Relaxed structures: Co3Zn

In Co3Zn, every Co atom was replaced by Fe, Ni, Ru or Ir. Each began in the structure of Co3Zn, and the atoms and the lattice relaxed within its symmetry.

Co3Zn (P4/mmm), spin-polarized, relaxed in rev-vdW-DF2 (VASP):
{"group": "P4/mmm", "cell": {"a": 2.537, "c": 6.967}, "sites": [["Co", "1a", 0, 0, 0], ["Co", "2h", 0.5, 0.5, 0.2356], ["Zn", "1b", 0, 0, 0.5]]}

Co3Zn (P4/mmm), spin-polarized, relaxed in SCAN+rVV10 (VASP):
{"group": "P4/mmm", "cell": {"a": 2.537, "c": 6.983}, "sites": [["Co", "1a", 0, 0, 0], ["Co", "2h", 0.5, 0.5, 0.2395], ["Zn", "1b", 0, 0, 0.5]]}

Co3Zn (P4/mmm), spin-polarized, relaxed in HSE06 (our DFT code):
{"group": "P4/mmm", "cell": {"a": 2.583, "c": 7.225}, "sites": [["Co", "1a", 0, 0, 0], ["Co", "2h", 0.5, 0.5, 0.24], ["Zn", "1b", 0, 0, 0.5]]}

Fe3Zn (P4/mmm), spin-polarized, relaxed in r2SCAN (our DFT code):
{"group": "P4/mmm", "cell": {"a": 2.485, "c": 7.984}, "sites": [["Fe", "1a", 0, 0, 0], ["Fe", "2h", 0.5, 0.5, 0.2494], ["Zn", "1b", 0, 0, 0.5]]}

Fe3Zn (P4/mmm), spin-polarized, relaxed in PBEsol (our DFT code) (doubtful):
{"group": "P4/mmm", "cell": {"a": 2.46, "c": 7.262}, "sites": [["Fe", "1a", 0, 0, 0], ["Fe", "2h", 0.5, 0.5, 0.2349], ["Zn", "1b", 0, 0, 0.5]]}

Fe3Zn (P4/mmm), spin-polarized, relaxed in HSE06 (our DFT code):
{"group": "P4/mmm", "cell": {"a": 2.51, "c": 8.254}, "sites": [["Fe", "1a", 0, 0, 0], ["Fe", "2h", 0.5, 0.5, 0.2476], ["Zn", "1b", 0, 0, 0.5]]}

Ni3Zn (P4/mmm), spin-polarized, relaxed in r2SCAN (our DFT code):
{"group": "P4/mmm", "cell": {"a": 2.535, "c": 6.888}, "sites": [["Ni", "1a", 0, 0, 0], ["Ni", "2h", 0.5, 0.5, 0.2408], ["Zn", "1b", 0, 0, 0.5]]}

Ni3Zn (P4/mmm), spin-polarized, relaxed in PBEsol (our DFT code):
{"group": "P4/mmm", "cell": {"a": 2.522, "c": 6.861}, "sites": [["Ni", "1a", 0, 0, 0], ["Ni", "2h", 0.5, 0.5, 0.2422], ["Zn", "1b", 0, 0, 0.5]]}

Ni3Zn (P4/mmm), spin-polarized, relaxed in SCAN+rVV10 (VASP):
{"group": "P4/mmm", "cell": {"a": 2.513, "c": 6.838}, "sites": [["Ni", "1a", 0, 0, 0], ["Ni", "2h", 0.5, 0.5, 0.2423], ["Zn", "1b", 0, 0, 0.5]]}

Ni3Zn (P4/mmm), spin-polarized, relaxed in HSE06 (our DFT code):
{"group": "P4/mmm", "cell": {"a": 2.599, "c": 6.798}, "sites": [["Ni", "1a", 0, 0, 0], ["Ni", "2h", 0.5, 0.5, 0.2453], ["Zn", "1b", 0, 0, 0.5]]}

Ru3Zn (P4/mmm), relaxed in PBEsol (our DFT code):
{"group": "P4/mmm", "cell": {"a": 2.699, "c": 7.334}, "sites": [["Ru", "1a", 0, 0, 0], ["Ru", "2h", 0.5, 0.5, 0.2466], ["Zn", "1b", 0, 0, 0.5]]}

Ru3Zn (P4/mmm), relaxed in SCAN+rVV10 (VASP):
{"group": "P4/mmm", "cell": {"a": 2.699, "c": 7.322}, "sites": [["Ru", "1a", 0, 0, 0], ["Ru", "2h", 0.5, 0.5, 0.2466], ["Zn", "1b", 0, 0, 0.5]]}

Ru3Zn (P4/mmm), relaxed in HSE06 (our DFT code):
{"group": "P4/mmm", "cell": {"a": 2.7, "c": 7.359}, "sites": [["Ru", "1a", 0, 0, 0], ["Ru", "2h", 0.5, 0.5, 0.2429], ["Zn", "1b", 0, 0, 0.5]]}

Ir3Zn (P4/mmm), relaxed in rev-vdW-DF2 (VASP):
{"group": "P4/mmm", "cell": {"a": 2.745, "c": 7.557}, "sites": [["Ir", "1a", 0, 0, 0], ["Ir", "2h", 0.5, 0.5, 0.2481], ["Zn", "1b", 0, 0, 0.5]]}

Ir3Zn (P4/mmm), relaxed in SCAN+rVV10 (VASP):
{"group": "P4/mmm", "cell": {"a": 2.686, "c": 7.481}, "sites": [["Ir", "1a", 0, 0, 0], ["Ir", "2h", 0.5, 0.5, 0.2457], ["Zn", "1b", 0, 0, 0.5]]}

Ir3Zn (P4/mmm), relaxed in HSE06 (our DFT code):
{"group": "P4/mmm", "cell": {"a": 2.725, "c": 7.517}, "sites": [["Ir", "1a", 0, 0, 0], ["Ir", "2h", 0.5, 0.5, 0.2456], ["Zn", "1b", 0, 0, 0.5]]}

Ru3Zn (P4/mmm), held on the lattice of Co3Zn, relaxed in r2SCAN (our DFT code):
{"group": "P4/mmm", "cell": {"a": 2.544, "c": 7.066}, "sites": [["Ru", "1a", 0, 0, 0], ["Ru", "2h", 0.5, 0.5, 0.254], ["Zn", "1b", 0, 0, 0.5]]}

Ru3Zn (P4/mmm), held on the lattice of Co3Zn, relaxed in PBEsol (our DFT code):
{"group": "P4/mmm", "cell": {"a": 2.516, "c": 6.933}, "sites": [["Ru", "1a", 0, 0, 0], ["Ru", "2h", 0.5, 0.5, 0.2553], ["Zn", "1b", 0, 0, 0.5]]}

Ru3Zn (P4/mmm), held on the lattice of Co3Zn, relaxed in SCAN+rVV10 (VASP):
{"group": "P4/mmm", "cell": {"a": 2.537, "c": 6.977}, "sites": [["Ru", "1a", 0, 0, 0], ["Ru", "2h", 0.5, 0.5, 0.2546], ["Zn", "1b", 0, 0, 0.5]]}

Ru3Zn (P4/mmm), held on the lattice of Co3Zn, relaxed in HSE06 (our DFT code):
{"group": "P4/mmm", "cell": {"a": 2.583, "c": 7.227}, "sites": [["Ru", "1a", 0, 0, 0], ["Ru", "2h", 0.5, 0.5, 0.249], ["Zn", "1b", 0, 0, 0.5]]}
